Crystal record: BaCa3Sr4Cd8 (R3m)

BaCa3Sr4Cd8 was built from BaSrZn2 (R3m) by replacing Zn by Cd, then replacing 75% of the Ba by Ca in an ordered pattern.

How was it computed?
Structure relaxed by r2SCAN in our DFT code. Relaxed separately: the hybrid HSE06 (our DFT code), PBEsol (our DFT code) and the machine-learned potential PET-OMat-S.

Computing times, on virtual CPUs of a shared AMD EPYC server
Method | k-points | One run
r2SCAN (our DFT code) | 4×4×4 | 1.7 min on 2 CPUs
r2SCAN (VASP) | 4×4×4 | not given
PBEsol (our DFT code) | 4×4×4 | 87 s on 1 CPU
HISS (our DFT code) | 4×4×4 | 1.6 min on 12 CPUs
HSE06 (our DFT code) | 4×4×4 | 98 s on 12 CPUs
PET-OMat-S | n/a | under 1 s on 1 CPU
One run is the wall time to compute the 16-atom cell from scratch, at fixed geometry with those k-points, plus any analysis of its bands, orbitals and charges, which differs between methods.

HSE06 tends to make a metal's bands too wide and its moments too large, so a GGA is often nearer to measurement. The density of states is a broadened average over interpolated bands, and can be 20% or more from the value at the Fermi level itself.

Where are the atoms?
The crystal is trigonal (R3m). Its primitive cell in extended XYZ format, in Å:
16
Lattice="0 5.6622 7.0216 -4.9036 -2.8311 7.0216 4.9036 -2.8311 7.0216" pbc="T T T"
Cd 0 0.005 12.042
Cd 0 2.831 6.032
Cd -2.447 -1.418 5.02
Cd 2.447 -1.418 5.02
Cd 0 -2.831 11.518
Cd 0 0.032 5.395
Cd -2.479 1.4 12.416
Cd 2.479 1.4 12.416
Sr 2.751 -1.243 10.264
Sr -2.751 -1.243 10.264
Sr 0 2.831 9.961
Sr 0 -0.345 17.286
Ca 0 -5.289 13.942
Ca -2.129 -1.602 13.942
Ca 2.129 -1.602 13.942
Ba 0 -2.831 7.4

What does the calculation predict?
Property | r2SCAN | HSE06 | PBEsol | PET-OMat-S
Formation energy (eV/atom) | −0.242 | −0.214 | −0.213 | −0.216
Volume per atom (Å³) | 36.55 | 37.47 | 34.49 | 36.32
Bulk modulus (GPa) | n/a | n/a | 19 | 19
Density of states within 0.4 eV of E_F (states/eV per atom) | 0.77 | 0.68 | 0.81 | n/a
Shear modulus (GPa) | n/a | n/a | 10 | 7
Debye temperature from elasticity (K) | n/a | n/a | 151 | 130

It has no band gap in r2SCAN. It has none in HISS or HSE06 either.

What is known of its stability?
At 0 K, PBEsol finds no imaginary vibration at the zone centre.